Relaxed structures: Ti2HgSn

The outermost plane of Hg on both faces of a (110) film of Ti2HgSn was replaced by Zn, Tl or Pb. The film has 12 atoms in its cell. They relaxed, at the in-plane lattice that an earlier step gave it.

A (110) film of Ti2HgSn, about 7 Å thick ({101} on the underlying tetragonal axes), relaxed in PBEsol (GPAW):
12
Lattice="5.8869 0 0 0 5.1026 0 0 0 17.8457" pbc="T T F"
Sn 0 3.252 6.185
Hg 2.943 3.26 6.466
Ti 1.45 0.656 6.655
Ti 4.436 0.656 6.655
Sn 0 1.597 8.923
Hg 2.943 1.597 8.923
Ti 1.452 4.149 8.923
Ti 4.434 4.149 8.923
Ti 1.45 2.539 11.191
Ti 4.436 2.539 11.191
Hg 2.943 5.037 11.38
Sn 0 5.045 11.66

A (110) film of Ti2HgSn, about 7 Å thick ({101} on the underlying tetragonal axes), with Zn for the outermost Hg, spin-polarized, relaxed in PBEsol (GPAW):
12
Lattice="5.8869 0 0 0 5.1026 0 0 0 18.4757" pbc="T T F"
Sn 0 3.193 6.588
Ti 1.527 0.576 6.995
Ti 4.36 0.576 6.995
Zn 2.943 3.22 6.973
Sn 0 1.597 9.238
Hg 2.943 1.597 9.238
Ti 1.478 4.149 9.238
Ti 4.409 4.149 9.238
Ti 1.527 2.618 11.48
Ti 4.36 2.618 11.48
Zn 2.943 5.078 11.502
Sn 0 0.002 11.888

A (110) film of Ti2HgSn, about 7 Å thick ({101} on the underlying tetragonal axes), with Pb for the outermost Hg, relaxed in PBEsol (GPAW):
12
Lattice="5.8869 0 0 0 5.1026 0 0 0 18.4757" pbc="T T F"
Pb 2.943 3.248 6.463
Sn 0 3.269 6.598
Ti 1.458 0.651 6.966
Ti 4.429 0.651 6.966
Sn 0 1.597 9.238
Hg 2.943 1.597 9.238
Ti 1.464 4.149 9.238
Ti 4.423 4.149 9.238
Ti 1.458 2.544 11.51
Ti 4.429 2.544 11.51
Sn 0 5.029 11.878
Pb 2.943 5.049 12.013
